Crystal record: Ca3Mn4BiO12 (Pm)

The starting structure is Materials Project mp-1227724.

VASP relaxed the atoms and the lattice in PBE+U, with PBE PAW potentials (O, Ca_pv, Mn_pv, Bi), a 520 eV cutoff, Gaussian smearing of 0.05 eV, U = 3.9 eV on Mn d and 4×3×4 k-points along the computed cell's own vectors. r2SCAN was run once at that geometry, with no U, from the same starting spins. The spins are collinear and spin–orbit coupling is left out, so no moment has an orbital part. An atom's moment is the part within a sphere round it, so the atoms' moments needn't add up to the cell's. In a test, such moments on V to Ni lay typically 0.2 to 0.4 μB from measured ordered moments. In a test, a search of spin orders like the one below ended with antiparallel spins for three in four known antiferromagnets, and with parallel ones for seven in eight ferromagnets.

Computing times, on virtual CPUs of a shared Intel Xeon server
Method | k-points | Work | Runs | Total CPU time
PBE+U (VASP) | 4×3×4 | 1 cell of 20 atoms, relaxed | 6 | 1.8 h
r2SCAN (VASP) | 4×3×4 | 1 cell of 20 atoms, fixed geometry | 1 | 41 min
A total includes any relaxation, mostly from another method's geometry, and further runs for band edges, spin states, other properties or references, whose cells and meshes can differ.

In a metal, r2SCAN tends to overstate moments. The PBE+U formation energy is against the pure elements, each relaxed by the same method but with no U on Mn. It includes the fitted corrections of Wang et al. (2021) that the Materials Project uses: −0.687 eV for each O and −1.668 eV for each Mn. In a test on known compounds, such values lay typically 0.05 eV per atom from measured enthalpies, and over 0.18 in one case of ten. It doesn't show whether the crystal is stable against other compounds.

The crystal is monoclinic, Pm (No. 6), with a = 5.387 Å, b = 7.606 Å, c = 5.496 Å, β = 90.4°. These and the sites are of the conventional cell, and the computed one has 20 atoms.

Element | Site | Position | Spin moment in PBE+U (μB) | Spin moment in r2SCAN (μB)
O | 2c | 0.2111, 0.2038, 0.7874 | −0.10 | −0.02
O | 2c | 0.2930, 0.2088, 0.2914 | −0.11 | −0.02
O | 2c | 0.7946, 0.2942, 0.2075 | −0.08 | 0.01
O | 2c | 0.7049, 0.2896, 0.7068 | −0.08 | 0.00
O | 1a | 0.5806, 0, 0.9782 | −0.10 | −0.02
O | 1a | 0.9179, 0, 0.4769 | −0.11 | −0.02
O | 1b | 0.4147, 1/2, 0.0229 | −0.08 | 0.01
O | 1b | 0.0822, 1/2, 0.5268 | −0.08 | 0.01
Ca | 1a | 0.0106, 0, 0.0475 | 0.01 | 0.01
Ca | 1b | 0.5096, 1/2, 0.4522 | 0.01 | 0.01
Ca | 1b | 0.9885, 1/2, 0.9525 | 0.01 | 0.01
Mn | 2c | 0.9980, 0.2541, 0.4984 | 3.47 | 3.18
Mn | 2c | 0.5015, 0.2541, 0.0023 | 3.48 | 3.19
Bi | 1a | 0.4897, 0, 0.5557 | 0.01 | 0.02

Property | Method and value
Net spin moment of the 20-atom cell | PBE+U gives 13.00 μB, r2SCAN gives 13.00 μB
Formation energy | PBE+U gives −2.352 eV/atom
Volume | PBE+U gives 11.26 Å³ per atom

In PBE+U the state given has parallel spins, and no gap or one of under 0.1 eV. Its spins started with sizes of 5 μB on Mn. The crystal was first relaxed from a start with parallel spins, and two other patterns of signs were then tried at that geometry. The first state is the one given. The nearest other had antiparallel spins that cancel, and lay 42 meV per atom of Mn above it. An order that wasn't tried may lie lower. The relaxation kept the symmetry of the atoms and their starting spins. Any distortions of under 0.02 Å were then averaged out.